Relaxed structures: Ga4Al4P7As

In Ga4Al4P7As, one P atom in 21 (site 6 of 7) was replaced by C or Si. All runs used one cell of 48 atoms, in which the atoms and the lattice relaxed.

Ga4Al4P7As (Cm), relaxed in r2SCAN:
{"group": "Cm", "cell": {"a": 14.412, "b": 3.873, "c": 13.413, "beta": 117.73}, "sites": [["Al", "2a", 0.0006, 0.5, 0.4173], ["Al", "2a", 0.0006, 0.5, 0.9124], ["Al", "2a", 0.2495, 0.5, 0.7079], ["Al", "2a", 0.2503, 0.5, 0.2088], ["As", "2a", 0.4372, 0, 0.0518], ["Ga", "2a", 0.0036, 0, 0.1729], ["Ga", "2a", 0.2461, 0, 0.9564], ["Ga", "2a", 0.2515, 0, 0.4598], ["Ga", "2a", 0.4998, 0.5, 0.6654], ["P", "2a", 0.1861, 0.5, 0.0101], ["P", "2a", 0.1863, 0, 0.7593], ["P", "2a", 0.1875, 0.5, 0.5102], ["P", "2a", 0.1893, 0, 0.2624], ["P", "2a", 0.4365, 0.5, 0.7993], ["P", "2a", 0.4374, 0.5, 0.304], ["P", "2a", 0.4377, 0, 0.552]]}

Ga4Al4P7As (Cm), relaxed in PBEsol:
{"group": "Cm", "cell": {"a": 14.38, "b": 3.866, "c": 13.39, "beta": 117.75}, "sites": [["Al", "2a", 0.0005, 0.5, 0.9122], ["Al", "2a", 0.0005, 0.5, 0.4173], ["Al", "2a", 0.2493, 0.5, 0.7078], ["Al", "2a", 0.2501, 0.5, 0.2087], ["As", "2a", 0.4372, 0, 0.0519], ["Ga", "2a", 0.0038, 0, 0.1731], ["Ga", "2a", 0.246, 0, 0.9564], ["Ga", "2a", 0.2517, 0, 0.46], ["Ga", "2a", 0.4998, 0.5, 0.6653], ["P", "2a", 0.1862, 0, 0.7595], ["P", "2a", 0.1862, 0.5, 0.01], ["P", "2a", 0.1876, 0.5, 0.5101], ["P", "2a", 0.1894, 0, 0.2628], ["P", "2a", 0.4364, 0.5, 0.799], ["P", "2a", 0.4373, 0.5, 0.3039], ["P", "2a", 0.4378, 0, 0.5521]]}

Ga4Al4P7As (Cm), relaxed in HSE06:
{"group": "Cm", "cell": {"a": 14.418, "b": 3.878, "c": 13.432, "beta": 117.75}, "sites": [["Al", "2a", 0.0003, 0.5, 0.4173], ["Al", "2a", 0.0004, 0.5, 0.9123], ["Al", "2a", 0.2495, 0.5, 0.7078], ["Al", "2a", 0.2503, 0.5, 0.2087], ["As", "2a", 0.4373, 0, 0.0518], ["Ga", "2a", 0.0038, 0, 0.1729], ["Ga", "2a", 0.2458, 0, 0.9563], ["Ga", "2a", 0.2513, 0, 0.4598], ["Ga", "2a", 0.4999, 0.5, 0.6654], ["P", "2a", 0.1859, 0.5, 0.0101], ["P", "2a", 0.1867, 0, 0.7593], ["P", "2a", 0.1873, 0.5, 0.5103], ["P", "2a", 0.1897, 0, 0.2624], ["P", "2a", 0.4365, 0.5, 0.7994], ["P", "2a", 0.4374, 0.5, 0.3042], ["P", "2a", 0.4378, 0, 0.5519]]}

C substituting for P (site 6 of 7) in Ga4Al4P7As (Cm), 1 in 21, relaxed in r2SCAN:
48
Lattice="7.1604 5.7472 0.0141 -7.1604 5.7472 -0.0141 0.9467 5.7472 11.8119" pbc="T T T"
Ga -3.812 3.831 0.503
Ga 3.382 5.773 0.549
Ga -3.779 7.637 0.535
Al -0.556 9.579 1.046
Al -0.523 2.191 1.245
Al -0.523 5.472 1.245
C -0.328 3.832 2.36
P -0.342 7.614 2.359
P -0.342 11.543 2.359
P -4.22 7.715 2.843
P 3.064 9.579 2.845
P 2.94 5.696 2.857
Al 1.452 3.832 3.288
Al 1.782 7.673 3.435
Al 1.782 11.484 3.435
Ga -1.834 3.832 3.713
Ga 5.057 5.731 3.947
Ga -2.103 7.68 3.933
P -1.878 5.713 5.218
P 5.282 7.697 5.233
P -1.893 9.579 5.305
P 1.407 3.832 5.708
P 1.443 7.665 5.778
P 1.443 11.492 5.778
Ga 0.187 5.748 6.353
Ga 0.204 9.579 6.382
Ga 0.187 13.41 6.353
Al 3.555 7.678 6.847
Al 3.555 11.48 6.847
Al -3.671 9.579 6.852
P -3.428 7.652 8.219
P 3.746 9.579 8.232
P -3.428 11.506 8.219
P -0.137 5.758 8.696
P -0.114 9.579 8.719
P -0.137 13.399 8.696
Al -1.343 7.673 9.383
Al 5.827 9.579 9.37
Al -1.343 11.485 9.383
Ga 1.95 5.784 9.771
Ga 1.99 9.579 9.782
Ga 1.95 13.374 9.771
As 2.159 15.326 11.194
As 2.146 7.679 11.283
As 2.146 11.479 11.283
P 5.504 9.579 11.711
P -1.593 11.468 11.743
P 5.567 13.437 11.757

C substituting for P (site 6 of 7) in Ga4Al4P7As (Cm), 1 in 21, relaxed in PBEsol:
48
Lattice="7.1371 5.7401 0.0143 -7.1371 5.7401 -0.0143 0.944 5.7401 11.7879" pbc="T T T"
Ga -3.799 3.827 0.497
Ga 3.373 5.768 0.549
Ga -3.764 7.625 0.534
Al -0.554 9.567 1.048
Al -0.521 2.19 1.25
Al -0.521 5.464 1.25
C -0.332 3.827 2.362
P -0.343 7.602 2.354
P -0.343 11.532 2.354
P -4.206 7.71 2.838
P 3.059 9.567 2.837
P 2.931 5.683 2.852
Al 1.446 3.827 3.28
Al 1.78 7.664 3.427
Al 1.78 11.469 3.427
Ga -1.829 3.827 3.707
Ga 5.04 5.722 3.943
Ga -2.097 7.672 3.928
P -1.874 5.702 5.2
P 5.263 7.691 5.214
P -1.884 9.567 5.296
P 1.402 3.827 5.693
P 1.437 7.655 5.767
P 1.437 11.479 5.767
Ga 0.186 5.74 6.335
Ga 0.186 13.394 6.335
Ga 0.207 9.567 6.369
Al 3.547 7.668 6.835
Al -3.66 9.567 6.841
Al 3.547 11.465 6.835
P -3.417 7.641 8.203
P 3.733 9.567 8.217
P -3.417 11.492 8.203
P -0.138 5.752 8.67
P -0.11 9.567 8.699
P -0.138 13.381 8.67
Al -1.336 7.664 9.365
Al 5.811 9.567 9.352
Al -1.336 11.469 9.365
Ga 1.941 5.779 9.75
Ga 1.941 13.354 9.75
Ga 1.985 9.567 9.77
As 2.15 15.307 11.162
As 2.135 7.666 11.261
As 2.135 11.467 11.261
P 5.482 9.567 11.689
P -1.584 11.455 11.722
P 5.553 13.419 11.736

C substituting for P (site 6 of 7) in Ga4Al4P7As (Cm), 1 in 21, relaxed in HSE06:
48
Lattice="7.1606 5.7586 0.0127 -7.1606 5.7586 -0.0127 0.9444 5.7586 11.8191" pbc="T T T"
Ga -3.809 3.839 0.504
Ga 3.387 5.785 0.55
Ga -3.774 7.651 0.537
Al -0.555 9.598 1.051
Al -0.52 2.197 1.251
Al -0.52 5.481 1.251
C -0.33 3.839 2.363
P -0.343 7.628 2.359
P -0.343 11.568 2.359
P -4.227 7.73 2.847
P 3.058 9.598 2.848
P 2.933 5.706 2.859
Al 1.45 3.839 3.287
Al 1.782 7.688 3.435
Al 1.782 11.507 3.435
Ga -1.836 3.839 3.718
Ga -2.107 7.695 3.939
Ga 5.053 5.742 3.952
P -1.882 5.724 5.221
P 5.279 7.713 5.233
P -1.895 9.598 5.309
P 1.409 3.839 5.709
P 1.445 7.68 5.78
P 1.445 11.515 5.78
Ga 0.189 5.759 6.355
Ga 0.207 9.598 6.384
Ga 0.189 13.436 6.355
Al 3.557 7.693 6.852
Al -3.67 9.598 6.857
Al 3.557 11.503 6.852
P -3.43 7.667 8.223
P 3.745 9.598 8.233
P -3.43 11.528 8.223
P -0.146 5.77 8.7
P -0.121 9.598 8.724
P -0.146 13.425 8.7
Al -1.346 7.689 9.389
Al 5.825 9.598 9.374
Al -1.346 11.506 9.389
Ga 1.944 5.796 9.777
Ga 1.986 9.598 9.79
Ga 1.944 13.4 9.777
As 2.156 15.356 11.199
As 2.144 7.693 11.29
As 2.144 11.502 11.29
P 5.505 9.598 11.716
P -1.59 11.49 11.75
P 5.571 13.463 11.763

Si substituting for P (site 6 of 7) in Ga4Al4P7As (Cm), 1 in 21, relaxed in r2SCAN:
48
Lattice="7.2365 5.7923 0.0187 -7.2365 5.7923 -0.0187 0.9641 5.7923 11.9178" pbc="T T T"
Ga -3.839 3.862 0.533
Ga 3.38 5.788 0.543
Ga -3.857 7.728 0.524
Al -0.596 1.918 0.996
Al -0.596 5.805 0.996
Al -0.574 9.654 1.043
Si -0.311 3.862 2.414
P -0.33 7.717 2.39
P -0.33 11.591 2.39
P 3.069 5.801 2.89
P -4.167 7.714 2.872
P 3.016 9.654 2.893
Al 1.834 3.862 3.508
Al 1.794 7.715 3.484
Al 1.794 11.593 3.484
Ga 5.162 5.813 4.003
Ga -2.075 7.702 3.984
Ga 5.142 9.654 3.982
P -1.896 9.654 5.328
P -1.909 5.787 5.359
P 5.327 7.729 5.378
P 1.452 7.719 5.839
P 1.452 11.589 5.839
P 1.478 3.862 5.864
Ga 0.207 5.782 6.436
Ga 0.207 9.654 6.432
Ga 0.207 13.526 6.436
Al -3.65 9.654 6.928
Al 3.566 7.719 6.95
Al 3.566 11.589 6.95
P -3.456 7.727 8.285
P 3.775 9.654 8.306
P -3.456 11.581 8.285
P -0.125 5.789 8.788
P -0.128 9.654 8.783
P -0.125 13.519 8.788
Al -1.357 7.72 9.417
Al 5.879 9.654 9.447
Al -1.357 11.587 9.417
Ga 1.996 5.78 9.841
Ga 1.991 9.654 9.849
Ga 1.996 13.528 9.841
As 2.191 7.714 11.302
As 2.191 11.594 11.302
As 2.196 15.446 11.323
P 5.561 9.654 11.811
P -1.696 11.597 11.767
P 5.54 13.503 11.786

Si substituting for P (site 6 of 7) in Ga4Al4P7As (Cm), 1 in 21, relaxed in PBEsol:
48
Lattice="7.2223 5.781 0.0198 -7.2223 5.781 -0.0198 0.9642 5.781 11.8872" pbc="T T T"
Ga -3.829 3.854 0.531
Ga 3.37 5.775 0.542
Ga -3.853 7.714 0.522
Al -0.603 1.914 1.001
Al -0.603 5.794 1.001
Al -0.576 9.635 1.044
Si -0.304 3.854 2.408
P -0.328 7.702 2.385
P -0.328 11.568 2.385
P 3.07 5.79 2.884
P -4.152 7.7 2.864
P 3.014 9.635 2.886
Al 1.837 3.854 3.5
Al 1.792 7.698 3.474
Al 1.792 11.572 3.474
Ga -2.067 7.686 3.974
Ga 5.13 9.635 3.972
Ga -2.067 11.584 3.974
P -1.902 5.773 5.342
P -1.89 9.635 5.31
P 5.321 7.716 5.361
P 1.447 7.704 5.825
P 1.447 11.566 5.825
P 1.476 3.854 5.851
Ga 0.208 5.77 6.416
Ga 0.207 9.635 6.412
Ga 0.208 13.5 6.416
Al 3.56 7.704 6.932
Al -3.64 9.635 6.909
Al 3.56 11.566 6.932
P -3.446 7.711 8.265
P 3.769 9.635 8.287
P -3.446 11.559 8.265
P -0.12 5.777 8.762
P -0.125 9.635 8.756
P -0.12 13.493 8.762
Al -1.35 7.705 9.392
Al 5.87 9.635 9.424
Al -1.35 11.566 9.392
Ga 1.993 5.768 9.815
Ga 1.986 9.635 9.823
Ga 1.993 13.502 9.815
As 2.184 7.699 11.276
As 2.184 11.571 11.276
As 2.195 15.416 11.295
P -1.697 11.576 11.737
P 5.549 9.635 11.782
P 5.525 13.475 11.757
